Relaxed structures: Y6As5S

In Y6As5S, every As atom was replaced by Sb or Bi. Each began in the structure of Y6As5S, and the atoms and the lattice relaxed within its symmetry.

Y6Sb5S (C2/m), relaxed in PBEsol (GPAW):
{"group": "C2/m", "cell": {"a": 7.371, "b": 12.731, "c": 7.362, "beta": 109.49}, "sites": [["S", "2d", 0, 0.5, 0.5], ["Sb", "2a", 0, 0, 0], ["Sb", "4g", 0, 0.3281, 0], ["Sb", "4h", 0, 0.1656, 0.5], ["Y", "4i", 0.2388, 0.5, 0.2511], ["Y", "8j", 0.2407, 0.3393, 0.7414]]}

Y6Bi5S (C2/m), relaxed in PBEsol (GPAW):
{"group": "C2/m", "cell": {"a": 7.509, "b": 12.944, "c": 7.491, "beta": 109.49}, "sites": [["Bi", "2a", 0, 0, 0], ["Bi", "4g", 0, 0.3255, 0], ["Bi", "4h", 0, 0.1648, 0.5], ["S", "2d", 0, 0.5, 0.5], ["Y", "4i", 0.2341, 0.5, 0.2507], ["Y", "8j", 0.2366, 0.3417, 0.7376]]}

Y6Sb5S (C2/m), held on the lattice of Y6As5S, relaxed in r2SCAN (VASP):
{"group": "C2/m", "cell": {"a": 7.077, "b": 12.256, "c": 7.078, "beta": 109.46}, "sites": [["S", "2d", 0, 0.5, 0.5], ["Sb", "2a", 0, 0, 0], ["Sb", "4g", 0, 0.3264, 0], ["Sb", "4h", 0, 0.165, 0.5], ["Y", "4i", 0.2367, 0.5, 0.2509], ["Y", "8j", 0.2393, 0.3399, 0.74]]}

Y6Sb5S (C2/m), held on the lattice of Y6As5S, relaxed in PBEsol (GPAW):
{"group": "C2/m", "cell": {"a": 6.986, "b": 12.096, "c": 6.987, "beta": 109.47}, "sites": [["S", "2d", 0, 0.5, 0.5], ["Sb", "2a", 0, 0, 0], ["Sb", "4g", 0, 0.3248, 0], ["Sb", "4h", 0, 0.1644, 0.5], ["Y", "4i", 0.2346, 0.5, 0.2501], ["Y", "8j", 0.2378, 0.3407, 0.7384]]}
